Relaxed structures: RhTeBr

In RhTeBr, every Te atom was replaced by S or Se. Each began in the structure of RhTeBr, and the atoms and the lattice relaxed within its symmetry.

RhTeBr (P3m1), relaxed in BEEF-vdW (VASP):
{"group": "P3m1", "cell": {"a": 3.809, "c": 6.669}, "sites": [["Br", "1a", 0, 0, 0.763], ["Rh", "1b", "1/3", "2/3", 0.001], ["Te", "1c", "2/3", "1/3", 0.2112]]}

RhSBr (P3m1), relaxed in r2SCAN+rVV10 (VASP):
{"group": "P3m1", "cell": {"a": 3.456, "c": 5.965}, "sites": [["Br", "1a", 0, 0, 0.7374], ["Rh", "1b", "1/3", "2/3", 0.0207], ["S", "1c", "2/3", "1/3", 0.217]]}

RhSBr (P3m1), relaxed in rev-vdW-DF2 (VASP):
{"group": "P3m1", "cell": {"a": 3.466, "c": 5.902}, "sites": [["Br", "1a", 0, 0, 0.7338], ["Rh", "1b", "1/3", "2/3", 0.0213], ["S", "1c", "2/3", "1/3", 0.2201]]}

RhSBr (P3m1), relaxed in LDA (GPAW):
{"group": "P3m1", "cell": {"a": 3.417, "c": 5.755}, "sites": [["Br", "1a", 0, 0, 0.7306], ["Rh", "1b", "1/3", "2/3", 0.0223], ["S", "1c", "2/3", "1/3", 0.2223]]}

RhSBr (P3m1), relaxed in BEEF-vdW (VASP):
{"group": "P3m1", "cell": {"a": 3.507, "c": 6.408}, "sites": [["Br", "1a", 0, 0, 0.7519], ["Rh", "1b", "1/3", "2/3", 0.0197], ["S", "1c", "2/3", "1/3", 0.2036]]}

RhSeBr (P3m1), relaxed in rev-vdW-DF2 (VASP) (doubtful: two programs disagree under rev-vdW-DF2):
{"group": "P3m1", "cell": {"a": 3.598, "c": 5.926}, "sites": [["Br", "1a", 0, 0, 0.7385], ["Rh", "1b", "1/3", "2/3", 0.0106], ["Se", "1c", "2/3", "1/3", 0.2261]]}

RhSeBr (P3m1), relaxed in LDA (GPAW):
{"group": "P3m1", "cell": {"a": 3.553, "c": 5.722}, "sites": [["Br", "1a", 0, 0, 0.7351], ["Rh", "1b", "1/3", "2/3", 0.0109], ["Se", "1c", "2/3", "1/3", 0.2291]]}

RhSeBr (P3m1), relaxed in BEEF-vdW (VASP):
{"group": "P3m1", "cell": {"a": 3.64, "c": 6.508}, "sites": [["Br", "1a", 0, 0, 0.758], ["Rh", "1b", "1/3", "2/3", 0.01], ["Se", "1c", "2/3", "1/3", 0.2072]]}

RhSeBr (P3m1), held on the lattice of RhTeBr, relaxed in r2SCAN+rVV10 (VASP):
{"group": "P3m1", "cell": {"a": 3.74, "c": 6.243}, "sites": [["Br", "1a", 0, 0, 0.7666], ["Rh", "1b", "1/3", "2/3", 0.0061], ["Se", "1c", "2/3", "1/3", 0.2025]]}

RhSeBr (P3m1), held on the lattice of RhTeBr, relaxed in rev-vdW-DF2 (VASP):
{"group": "P3m1", "cell": {"a": 3.767, "c": 6.086}, "sites": [["Br", "1a", 0, 0, 0.7629], ["Rh", "1b", "1/3", "2/3", 0.0056], ["Se", "1c", "2/3", "1/3", 0.2067]]}

RhSeBr (P3m1), held on the lattice of RhTeBr, relaxed in LDA (GPAW):
{"group": "P3m1", "cell": {"a": 3.716, "c": 5.88}, "sites": [["Br", "1a", 0, 0, 0.7618], ["Rh", "1b", "1/3", "2/3", 0.0052], ["Se", "1c", "2/3", "1/3", 0.2082]]}

RhSeBr (P3m1), held on the lattice of RhTeBr, relaxed in BEEF-vdW (VASP):
{"group": "P3m1", "cell": {"a": 3.809, "c": 6.67}, "sites": [["Br", "1a", 0, 0, 0.7789], ["Rh", "1b", "1/3", "2/3", 0.0057], ["Se", "1c", "2/3", "1/3", 0.1907]]}
